La2Ge2Se (R-3m)

La2Ge2Se was derived from La2Ge2Te (C2/m) by replacing Te by Se.

How was it computed?
The geometry is from r2SCAN (500 eV cutoff) under symmetry constraints. Values from the hybrid HSE06, PBEsol and the machine-learned potential PET-OMAD-S follow a separate relaxation.

Computing times, on virtual CPUs of a shared AMD EPYC server
Method | k-points | One run
r2SCAN | 10×10×10 | 72 s on 1 CPU
PBEsol | 10×10×10 | 44 s on 1 CPU
r2SCAN+SOC | 10×10×10 | 71 s on 2 CPUs
HSE06 | 8×8×8 | 45 s on 8 CPUs
PET-OMAD-S | n/a | under 1 s on 1 CPU
One run is the wall time to compute the 5-atom cell from scratch, at fixed geometry with those k-points, plus any analysis of its bands, orbitals and charges, which differs between methods.

HSE06 tends to make a metal's bands too wide and its moments too large, so a GGA is often nearer to measurement. The density of states is a broadened average over interpolated bands, and can be 20% or more from the value at the Fermi level itself.

Where are the atoms?
data_La2Ge2Se
_symmetry_space_group_name_H-M 'R-3m'
_symmetry_Int_Tables_number 166
_cell_length_a 4.356
_cell_length_b 4.356
_cell_length_c 23.81
_cell_angle_alpha 90
_cell_angle_beta 90
_cell_angle_gamma 120
loop_
_atom_site_label
_atom_site_fract_x
_atom_site_fract_y
_atom_site_fract_z
Ge1 0 0 0.1723
Se1 0 0 0
La1 0 0 0.4128

What does the calculation predict?
Property | r2SCAN | HSE06 | PBEsol | PET-OMAD-S
Formation energy (eV/atom) | −1.380 | −1.360 | −1.263 | −1.240
Volume per atom (Å³) | 26.08 | 25.83 | 24.98 | 25.18
Bulk modulus (GPa) | n/a | 67 | 71 | 64
Density of states at E_F (states/eV per atom) | 0.35 | 0.26 | 0.36 | n/a
Highest phonon at Γ (cm⁻¹) | 167 | 179 | 200 | 201

It has no band gap in r2SCAN. It has none in HSE06 either.

What is known of its stability?
At 0 K, r2SCAN finds no imaginary vibration at the zone centre.